Computed properties of LiSnP (P3m1)

The starting structure is a calculated one from the Alexandria database (agm001278429).

How was it computed?
We optimised the atoms and lattice with plane-wave r2SCAN+rVV10 in VASP, keeping the symmetry. We then ran the hybrid HSE06 (VASP) on the result. For comparison we relaxed it with rev-vdW-DF2 (Quantum ESPRESSO) and LDA (GPAW).

Computing times, on virtual CPUs of a shared Intel Xeon server
Method | k-points | One run
r2SCAN+rVV10 (VASP) | 11×11×7 | not given
rev-vdW-DF2 (Quantum ESPRESSO) | 11×11×7 | 3.9 min on 2 CPUs
LDA (GPAW) | 11×11×7 | not given
r2SCAN (VASP) | 11×11×7 | not given
HSE06 (VASP) | 10×10×6 | not given
One run is the wall time to compute the 3-atom cell from scratch, at fixed geometry with those k-points, plus any analysis of its bands, orbitals and charges, which differs between methods. HSE06 (VASP) takes its exact exchange from every second k-point along each axis.

The HSE06 k-mesh misses a band edge, which was reached by a step of 0.11 eV along the r2SCAN+rVV10 bands. The formation energy's elemental references include orthorhombic P.

What does the calculation predict?
Method | Band gap (eV) | Formation energy (eV/atom) | Volume per atom (Å³) | Harmonic-mean hole mass (m_e)
r2SCAN+rVV10 | 0.52 | −0.369 | 22.16 | 0.42
HSE06 | 0.72 | n/a | n/a | n/a
rev-vdW-DF2 | 0.20 | −0.331 | 22.51 | n/a
LDA | 0.16 | −0.326 | 21.10 | n/a

In r2SCAN+rVV10 the gap is indirect; the valence edge is mainly P p and Sn p; the conduction edge is mainly Sn p and P p.

What is known of its stability?
At 0 K, rev-vdW-DF2 in the program VASP finds no imaginary vibration at the zone centre.

Where are the atoms?
data_LiSnP
_symmetry_space_group_name_H-M 'P3m1'
_symmetry_Int_Tables_number 156
_cell_length_a 3.809
_cell_length_b 3.809
_cell_length_c 5.293
_cell_angle_alpha 90
_cell_angle_beta 90
_cell_angle_gamma 120
loop_
_atom_site_label
_atom_site_fract_x
_atom_site_fract_y
_atom_site_fract_z
Li1 0 0 0.0041
P1 0.6667 0.3333 0.7417
Sn1 0.3333 0.6667 0.4787

Li has 3 P at 2.60 Å; Sn has 3 P at 2.60 Å.